Relaxed structures: Hf2PtS6

In Hf2PtS6, every S atom was replaced by Se or Te. Each began in the structure of Hf2PtS6, and the atoms and the lattice relaxed within its symmetry.

Hf2PtS6 (P-3m1), relaxed in optB88-vdW (CP2K):
{"group": "P-3m1", "cell": {"a": 3.605, "c": 16.761}, "sites": [["Hf", "2c", 0, 0, 0.3266], ["Pt", "1a", 0, 0, 0], ["S", "2d", "1/3", "2/3", 0.0739], ["S", "2d", "1/3", "2/3", 0.4132], ["S", "2d", "1/3", "2/3", 0.76]]}

Hf2PtSe6 (P-3m1), relaxed in rVV10 (our DFT code):
{"group": "P-3m1", "cell": {"a": 3.792, "c": 17.847}, "sites": [["Hf", "2c", 0, 0, 0.3264], ["Pt", "1a", 0, 0, 0], ["Se", "2d", "1/3", "2/3", 0.0746], ["Se", "2d", "1/3", "2/3", 0.4154], ["Se", "2d", "1/3", "2/3", 0.7628]]}

Hf2PtSe6 (P-3m1), relaxed in HSE06+D3(BJ) (our DFT code):
{"group": "P-3m1", "cell": {"a": 3.691, "c": 17.113}, "sites": [["Hf", "2c", 0, 0, 0.3251], ["Pt", "1a", 0, 0, 0], ["Se", "2d", "1/3", "2/3", 0.0749], ["Se", "2d", "1/3", "2/3", 0.4171], ["Se", "2d", "1/3", "2/3", 0.7671]]}

Hf2PtSe6 (P-3m1), relaxed in optB88-vdW (CP2K):
{"group": "P-3m1", "cell": {"a": 3.76, "c": 18.011}, "sites": [["Hf", "2c", 0, 0, 0.3269], ["Pt", "1a", 0, 0, 0], ["Se", "2d", "1/3", "2/3", 0.0743], ["Se", "2d", "1/3", "2/3", 0.4144], ["Se", "2d", "1/3", "2/3", 0.7606]]}

Hf2PtTe6 (P-3m1), relaxed in rVV10 (our DFT code):
{"group": "P-3m1", "cell": {"a": 4.043, "c": 19.104}, "sites": [["Hf", "2c", 0, 0, 0.3249], ["Pt", "1a", 0, 0, 0], ["Te", "2d", "1/3", "2/3", 0.0745], ["Te", "2d", "1/3", "2/3", 0.4169], ["Te", "2d", "1/3", "2/3", 0.7677]]}

Hf2PtTe6 (P-3m1), relaxed in HSE06+D3(BJ) (our DFT code):
{"group": "P-3m1", "cell": {"a": 3.921, "c": 18.0}, "sites": [["Hf", "2c", 0, 0, 0.3228], ["Pt", "1a", 0, 0, 0], ["Te", "2d", "1/3", "2/3", 0.0761], ["Te", "2d", "1/3", "2/3", 0.4193], ["Te", "2d", "1/3", "2/3", 0.7749]]}

Hf2PtTe6 (P-3m1), relaxed in optB88-vdW (CP2K):
{"group": "P-3m1", "cell": {"a": 4.032, "c": 19.558}, "sites": [["Hf", "2c", 0, 0, 0.3271], ["Pt", "1a", 0, 0, 0], ["Te", "2d", "1/3", "2/3", 0.0735], ["Te", "2d", "1/3", "2/3", 0.4163], ["Te", "2d", "1/3", "2/3", 0.7625]]}

Hf2PtSe6 (P-3m1), held on the lattice of Hf2PtS6, relaxed in r2SCAN+D3(BJ) (our DFT code):
{"group": "P-3m1", "cell": {"a": 3.596, "c": 16.978}, "sites": [["Hf", "2c", 0, 0, 0.3266], ["Pt", "1a", 0, 0, 0], ["Se", "2d", "1/3", "2/3", 0.0791], ["Se", "2d", "1/3", "2/3", 0.4208], ["Se", "2d", "1/3", "2/3", 0.768]]}

Hf2PtSe6 (P-3m1), held on the lattice of Hf2PtS6, relaxed in rVV10 (our DFT code):
{"group": "P-3m1", "cell": {"a": 3.646, "c": 16.898}, "sites": [["Hf", "2c", 0, 0, 0.3267], ["Pt", "1a", 0, 0, 0], ["Se", "2d", "1/3", "2/3", 0.0814], ["Se", "2d", "1/3", "2/3", 0.4224], ["Se", "2d", "1/3", "2/3", 0.7699]]}

Hf2PtSe6 (P-3m1), held on the lattice of Hf2PtS6, relaxed in HSE06+D3(BJ) (our DFT code):
{"group": "P-3m1", "cell": {"a": 3.564, "c": 16.318}, "sites": [["Hf", "2c", 0, 0, 0.3255], ["Pt", "1a", 0, 0, 0], ["Se", "2d", "1/3", "2/3", 0.081], ["Se", "2d", "1/3", "2/3", 0.4235], ["Se", "2d", "1/3", "2/3", 0.7732]]}

Hf2PtSe6 (P-3m1), held on the lattice of Hf2PtS6, relaxed in optB88-vdW (CP2K):
{"group": "P-3m1", "cell": {"a": 3.605, "c": 16.761}, "sites": [["Hf", "2c", 0, 0, 0.3267], ["Pt", "1a", 0, 0, 0], ["Se", "2d", "1/3", "2/3", 0.0824], ["Se", "2d", "1/3", "2/3", 0.4223], ["Se", "2d", "1/3", "2/3", 0.7694]]}
